Relaxed structures: In2Ga2N3As

Biaxial strain was applied to In2Ga2N3As in the (100) plane. Positive strain is tensile. Indices refer to the conventional cell of the ordered crystal (Pmm2). The atoms and the rest of the lattice relaxed, so that the only stress is the imposed one.

In2Ga2N3As (Pmm2), +0.5% biaxial strain in the (100) plane, relaxed in PBEsol (VASP):
{"group": "Pmm2", "cell": {"a": 3.545, "b": 7.104, "c": 5.042}, "sites": [["As", "1a", 0, 0, 0.2716], ["Ga", "1c", 0.5, 0, 0.5761], ["Ga", "1d", 0.5, 0.5, 0.4813], ["In", "2g", 0, 0.2827, 0.9734], ["N", "1b", 0, 0.5, 0.2793], ["N", "2h", 0.5, 0.2695, 0.7225]]}

In2Ga2N3As (Pmm2), +1% biaxial strain in the (100) plane, relaxed in PBEsol (VASP):
{"group": "Pmm2", "cell": {"a": 3.53, "b": 7.14, "c": 5.067}, "sites": [["As", "1a", 0, 0, 0.2705], ["Ga", "1c", 0.5, 0, 0.5769], ["Ga", "1d", 0.5, 0.5, 0.4816], ["In", "2g", 0, 0.2828, 0.9742], ["N", "1b", 0, 0.5, 0.2784], ["N", "2h", 0.5, 0.2695, 0.7221]]}

In2Ga2N3As (Pmm2), +1.5% biaxial strain in the (100) plane, relaxed in PBEsol (VASP):
{"group": "Pmm2", "cell": {"a": 3.512, "b": 7.175, "c": 5.092}, "sites": [["As", "1a", 0, 0, 0.2691], ["Ga", "1c", 0.5, 0, 0.5785], ["Ga", "1d", 0.5, 0.5, 0.4818], ["In", "2g", 0, 0.2831, 0.975], ["N", "1b", 0, 0.5, 0.2776], ["N", "2h", 0.5, 0.2695, 0.7215]]}

In2Ga2N3As (Pmm2), +1.5% biaxial strain in the (100) plane, other dimensions held, relaxed in PBEsol (VASP):
{"group": "Pmm2", "cell": {"a": 3.559, "b": 7.175, "c": 5.092}, "sites": [["As", "1a", 0, 0, 0.2709], ["Ga", "1c", 0.5, 0, 0.5752], ["Ga", "1d", 0.5, 0.5, 0.482], ["In", "2g", 0, 0.2827, 0.974], ["N", "1b", 0, 0.5, 0.2778], ["N", "2h", 0.5, 0.2694, 0.723]]}
